Crystal record: Hf2V2C3N (Pmmm)

Hf2V2C3N was built from Hf2Ta2C3N (Pmmm; itself made from HfC by substitution) by replacing Ta by V.

Our DFT code relaxed the cell in r2SCAN, with our DFT code's soft PAW datasets, plane waves to 500 eV, Gaussian smearing of 0.1 eV. A copy was also relaxed with the hybrid HSE06 (our DFT code), PBEsol (our DFT code) and the machine-learned potential PET-OMat-S.

Computing times, on virtual CPUs of a shared Intel Xeon server
Method | k-points | One run
r2SCAN (our DFT code) | 12×9×6 | 2.3 min on 1 CPU
r2SCAN (VASP) | 12×9×6 | not given
PBEsol (our DFT code) | 12×9×6 | 84 s on 1 CPU
r2SCAN+SOC (our DFT code) | 12×9×6 | 3.1 min on 2 CPUs
HSE06 (our DFT code) | 10×7×5 | 1.8 min on 4 CPUs
PET-OMat-S | n/a | under 1 s on 1 CPU
PBEsol+DMFT (w2dynamics) | 12×8×6 | not given
One run is the wall time to compute the 8-atom cell from scratch, at fixed geometry with those k-points, plus any analysis of its bands, orbitals and charges, which differs between methods. DMFT's k-points and times are for primitive cells, which can have fewer atoms, and one run covers its bands and all the iterations of its loop.

The formation energy's elemental references include diamond-cubic C. HSE06 tends to make a metal's bands too wide and its moments too large, so a GGA is often nearer to measurement. The density of states is a broadened average over interpolated bands, and can be 20% or more from the value at the Fermi level itself.

Property | r2SCAN | HSE06 | PBEsol | PET-OMat-S
Formation energy (eV/atom) | −0.891 | −0.785 | −0.808 | −0.796
Volume per atom (Å³) | 10.79 | 10.67 | 10.56 | 10.87
Bulk modulus (GPa) | n/a | n/a | 263 | 246
Density of states at E_F (states/eV per atom) | 0.38 | 0.26 | 0.40 | n/a
Shear modulus (GPa) | n/a | n/a | 189 | 185
Debye temperature from elasticity (K) | n/a | n/a | 653 | 647
Highest phonon at Γ (cm⁻¹) | n/a | n/a | 804 | 788

It has no band gap in r2SCAN, and the states at the Fermi level are mainly V d. It has none in HSE06 either. Dynamical mean-field theory (PBEsol+DMFT in w2dynamics; U = 5.8 eV and J = 0.64 eV on V d; a static U of 6 eV on N p) describes the paramagnet at 600 K. Such results depend on U and J, and some true Mott insulators stay metals. The paramagnet is a Fermi liquid. It has a mass enhancement of 1.3 and no large unscreened d moment.

At 0 K, PBEsol finds an imaginary vibration in a supercell of 192 atoms, which may only come from too few k-points.

The crystal is orthorhombic (Pmmm). Its primitive cell in extended XYZ format, in Å:
8
Lattice="3.1571 0 0 0 4.3284 0 0 0 6.3161" pbc="T T T"
C 0 2.164 3.158
C 1.579 0 4.737
C 1.579 0 1.579
N 0 2.164 0
Hf 0 0 0
Hf 0 0 3.158
V 1.579 2.164 1.739
V 1.579 2.164 4.577